Crystal record: Y2Ni3RhB4C2 (C222)

Y2Ni3RhB4C2 was built from YRh2B2C (I4/mmm) by replacing 75% of the Rh by Co in an ordered pattern, then replacing Co by Ni.

Method
VASP relaxed the cell in r2SCAN, with PBE PAW potentials (B, C, Ni, Y_sv, Rh_pv), a 520 eV cutoff, Gaussian smearing of 0.1 eV. A copy was also relaxed with the machine-learned potential MACE-MPA-0.

Computing times, on virtual CPUs of a shared Intel Xeon server
Method | k-points | One run
r2SCAN (VASP) | 7×7×7 | not given
r2SCAN (GPAW) | 7×7×7 | 8.5 min on 8 CPUs
TM (VASP) | 7×7×7 | not given
MACE-MPA-0 | n/a | under 1 s on 1 CPU
One run is the wall time to compute the 12-atom cell from scratch, at fixed geometry with those k-points, plus any analysis of its bands, orbitals and charges, which differs between methods.

The properties listed below are for a state with no moment on Ni. The formation energy's elemental references include diamond-cubic C. The density of states is a broadened average over interpolated bands, and can be 20% or more from the value at the Fermi level itself.

Structure
The crystal is orthorhombic (C222). Its primitive cell in JSON:
{"lattice_angstrom": [[3.5696, 3.5696, 0.0], [3.569, -3.569, 0.0], [1.7848, 1.7848, -5.2333]], "species": ["B", "B", "B", "B", "C", "C", "Y", "Y", "Ni", "Ni", "Ni", "Rh"], "fractional": [[0.3545, 0.9962, 0.2866], [0.8589, 0.5038, 0.2866], [0.1411, 0.5038, 0.7134], [0.6455, 0.9962, 0.7134], [0.5, 0.9946, 0.0], [0.0, 0.5054, 0.0], [0.0, 0.0019, 0.0], [0.5, 0.4981, 0.0], [0.0, 0.25, 0.5], [0.5, 0.75, 0.5], [0.0, 0.75, 0.5], [0.5, 0.25, 0.5]]}

Stability
At 0 K, MACE-MPA-0 finds no imaginary vibration in a supercell of 48 atoms.

Properties
Method | Formation energy (eV/atom) | Volume per atom (Å³) | Bulk modulus (GPa) | Density of states within 0.4 eV of E_F (states/eV per atom)
r2SCAN | −0.639 | 11.11 | n/a | 0.28
MACE-MPA-0 | −0.563 | 11.30 | 172 | n/a

It has no band gap in r2SCAN.